Orthorhombic DyCrSn from first principles

The starting structure is that of ScFeSi (Pnma), with Sc replaced by Dy, Fe replaced by Cr, and Si replaced by Sn.

Method
VASP relaxed the atoms and the lattice in PBE, with PBE PAW potentials (Cr_pv, Sn_d, Dy_3), a 520 eV cutoff, Gaussian smearing of 0.1 eV and 4×6×3 k-points along the computed cell's own vectors. The spins are collinear and spin–orbit coupling is left out, so no moment has an orbital part. An atom's moment is the part within a sphere round it, so the atoms' moments needn't add up to the cell's. In a test, such moments on V to Ni lay typically 0.2 to 0.4 μB from measured ordered moments. In a test, a search of spin orders like the one below ended with antiparallel spins for three in four known antiferromagnets, and with parallel ones for seven in eight ferromagnets.

Computing times, on virtual CPUs of a shared Intel Xeon server
Method | k-points | Work | Runs | Total CPU time
PBE (VASP) | 4×6×3 | 1 cell of 12 atoms, relaxed | 16 | 13 h
A total includes any relaxation, mostly from another method's geometry, and further runs for band edges, spin states, other properties or references, whose cells and meshes can differ.

The 4f electrons of Dy are frozen in the core, as in Dy³⁺, so no computed moment includes theirs. By Hund's rules the free ion has 10 μB, from spin and orbit together, and a crystal's field can lower that. The PBE formation energy is against the pure elements, each relaxed by the same method, and has no fitted corrections. In a test on known compounds, such values lay typically 0.05 eV per atom from measured enthalpies, and over 0.18 in one case of ten. It doesn't show whether the crystal is stable against other compounds.

Structure
The crystal is orthorhombic (Pnma). Its 12-atom cell in JSON:
{"lattice_angstrom": [[7.3496, 0.0, 0.0], [0.0, 4.6364, 0.0], [0.0, 0.0, 8.1442]], "species": ["Cr", "Cr", "Cr", "Cr", "Sn", "Sn", "Sn", "Sn", "Dy", "Dy", "Dy", "Dy"], "fractional": [[0.6526, 0.25, 0.4337], [0.1526, 0.25, 0.0663], [0.8474, 0.75, 0.9337], [0.3474, 0.75, 0.5663], [0.7696, 0.25, 0.1027], [0.2696, 0.25, 0.3973], [0.2304, 0.75, 0.8973], [0.7304, 0.75, 0.6027], [0.496, 0.75, 0.2061], [0.004, 0.25, 0.7061], [0.996, 0.75, 0.2939], [0.504, 0.25, 0.7939]]}

Spin moments in μB, without the 4f electrons of Dy, in the same order of atoms:
PBE: 3.46 −3.46 3.46 −3.46 −0.04 0.04 0.04 −0.04 0.02 0.02 −0.02 −0.02

Results
Property | Method and value
Net spin moment of the 12-atom cell, without the 4f electrons of Dy | PBE gives 0.00 μB
Formation energy | PBE gives −0.269 eV/atom
Volume | PBE gives 23.13 Å³ per atom

In PBE the state given has antiparallel spins that cancel, and no gap or one of under 0.1 eV. Its spins started with sizes of 3 μB on Cr. The crystal was first relaxed from a start with parallel spins, and two other patterns of signs were then tried at that geometry. The lower lay 69 meV per atom of Cr below the first state, so it was relaxed in its turn and is the one given. The first had parallel spins, with a net moment of 16.14 μB for this cell. An order that wasn't tried may lie lower. The relaxation kept the symmetry of the atoms and their starting spins. Any distortions of under 0.02 Å were then averaged out.